Relaxed structures: LaIr3B2

One point defect at a time was put into LaIr3B2: B vacancy; La vacancy. The perfect cell has 36 atoms. Its lattice was held, and the atoms relaxed.

LaIr3B2 (P6/mmm), relaxed in r2SCAN+rVV10:
{"group": "P6/mmm", "cell": {"a": 5.559, "c": 3.086}, "sites": [["B", "2c", "1/3", "2/3", 0], ["Ir", "3g", 0, 0.5, 0.5], ["La", "1a", 0, 0, 0]]}

A neutral B vacancy in LaIr3B2 (P6/mmm), 36-atom cell, relaxed in r2SCAN:
{"group": "R32", "cell": {"a": 9.647, "c": 18.598}, "sites": [["B", "3b", 0, 0, 0.5], ["B", "6c", 0, 0, 0.1689], ["B", "6c", 0, 0, 0.3348], ["B", "9d", 0, 0.6821, 0], ["B", "9e", 0, 0.6624, 0.5], ["Ir", "18f", 0.0004, 0.8323, 0.9106], ["Ir", "18f", 0.0009, 0.8331, 0.4164], ["Ir", "18f", 0.0011, 0.8339, 0.2537], ["La", "9d", 0, 0.323, 0], ["La", "9e", 0, 0.3292, 0.5]]}

A neutral B vacancy in LaIr3B2 (P6/mmm), 36-atom cell, relaxed in PBEsol:
{"group": "R32", "cell": {"a": 9.589, "c": 18.5}, "sites": [["B", "3b", 0, 0, 0.5], ["B", "6c", 0, 0, 0.1688], ["B", "6c", 0, 0, 0.3348], ["B", "9d", 0, 0.6809, 0], ["B", "9e", 0, 0.662, 0.5], ["Ir", "18f", 0.0005, 0.8331, 0.9119], ["Ir", "18f", 0.001, 0.8331, 0.4164], ["Ir", "18f", 0.0011, 0.8338, 0.2533], ["La", "9d", 0, 0.3244, 0], ["La", "9e", 0, 0.3298, 0.5]]}

A neutral B vacancy in LaIr3B2 (P6/mmm), 36-atom cell, relaxed in r2SCAN+rVV10:
{"group": "R32", "cell": {"a": 9.628, "c": 18.517}, "sites": [["B", "3a", 0, 0, 0], ["B", "6c", 0, 0, 0.1652], ["B", "6c", 0, 0, 0.3314], ["B", "9d", 0, 0.6622, 0], ["B", "9e", 0, 0.6813, 0.5], ["Ir", "18f", 0.0004, 0.8327, 0.4112], ["Ir", "18f", 0.001, 0.8331, 0.9165], ["Ir", "18f", 0.0011, 0.834, 0.7535], ["La", "9d", 0, 0.3298, 0], ["La", "9e", 0, 0.324, 0.5]]}

A neutral La vacancy in LaIr3B2 (P6/mmm), 36-atom cell, relaxed in r2SCAN:
{"group": "R-3m", "cell": {"a": 9.647, "c": 18.598}, "sites": [["B", "18f", 0, 0.3337, 0], ["B", "18g", 0, 0.3334, 0.5], ["Ir", "18h", 0.0008, 0.5004, 0.0857], ["Ir", "18h", 0.0035, 0.5017, 0.2562], ["Ir", "18h", 0.0044, 0.5022, 0.417], ["La", "3b", 0, 0, 0.5], ["La", "6c", 0, 0, 0.1454], ["La", "6c", 0, 0, 0.3268]]}

A neutral La vacancy in LaIr3B2 (P6/mmm), 36-atom cell, relaxed in PBEsol:
{"group": "R-3m", "cell": {"a": 9.589, "c": 18.5}, "sites": [["B", "18f", 0, 0.3341, 0], ["B", "18g", 0, 0.3334, 0.5], ["Ir", "18h", 0.0004, 0.5002, 0.0854], ["Ir", "18h", 0.0031, 0.5015, 0.2552], ["Ir", "18h", 0.0042, 0.5021, 0.4164], ["La", "3b", 0, 0, 0.5], ["La", "6c", 0, 0, 0.1469], ["La", "6c", 0, 0, 0.3275]]}

A neutral La vacancy in LaIr3B2 (P6/mmm), 36-atom cell, relaxed in r2SCAN+rVV10:
{"group": "R-3m", "cell": {"a": 9.628, "c": 18.517}, "sites": [["B", "18f", 0, 0.3336, 0], ["B", "18g", 0, 0.3335, 0.5], ["Ir", "18h", 0.0006, 0.5003, 0.0854], ["Ir", "18h", 0.0032, 0.5016, 0.2556], ["Ir", "18h", 0.0041, 0.502, 0.4166], ["La", "3b", 0, 0, 0.5], ["La", "6c", 0, 0, 0.1461], ["La", "6c", 0, 0, 0.3272]]}
